Relaxed structures: SnGePb4

Hydrostatic pressure was applied to SnGePb4. The atoms and the lattice relaxed at each pressure.

SnGePb4 (Cm), at 2 GPa, relaxed in r2SCAN (VASP):
{"group": "Cm", "cell": {"a": 15.445, "b": 4.61, "c": 6.614, "beta": 115.34}, "sites": [["Ge", "2a", 0.3295, 0, 0.8304], ["Pb", "2a", 0.003, 0, 0.5114], ["Pb", "2a", 0.1671, 0.5, 0.1626], ["Pb", "2a", 0.333, 0.5, 0.6076], ["Pb", "2a", 0.4886, 0, 0.2229], ["Sn", "2a", 0.1787, 0, 0.9151]]}

SnGePb4 (Cm), at 2 GPa, relaxed in PBEsol (VASP):
{"group": "Cm", "cell": {"a": 15.379, "b": 4.58, "c": 6.58, "beta": 115.33}, "sites": [["Ge", "2a", 0.3295, 0, 0.8305], ["Pb", "2a", 0.0039, 0, 0.4945], ["Pb", "2a", 0.1663, 0.5, 0.1694], ["Pb", "2a", 0.3332, 0.5, 0.0603], ["Pb", "2a", 0.4878, 0, 0.753], ["Sn", "2a", 0.1794, 0, 0.4422]]}

SnGePb4 (Cm), at 4 GPa, relaxed in r2SCAN (VASP):
{"group": "Cm", "cell": {"a": 15.231, "b": 4.547, "c": 6.519, "beta": 115.27}, "sites": [["Ge", "2a", 0.3296, 0, 0.8278], ["Pb", "2a", 0.0042, 0, 0.5132], ["Pb", "2a", 0.1661, 0.5, 0.1632], ["Pb", "2a", 0.3331, 0.5, 0.6056], ["Pb", "2a", 0.4873, 0, 0.2227], ["Sn", "2a", 0.1796, 0, 0.9175]]}

SnGePb4 (Cm), at 4 GPa, relaxed in PBEsol (VASP):
{"group": "Cm", "cell": {"a": 15.174, "b": 4.517, "c": 6.473, "beta": 115.17}, "sites": [["Ge", "2a", 0.3288, 0, 0.8226], ["Pb", "2a", 0.0071, 0, 0.5173], ["Pb", "2a", 0.1639, 0.5, 0.1648], ["Pb", "2a", 0.334, 0.5, 0.6015], ["Pb", "2a", 0.4845, 0, 0.2212], ["Sn", "2a", 0.1816, 0, 0.9227]]}
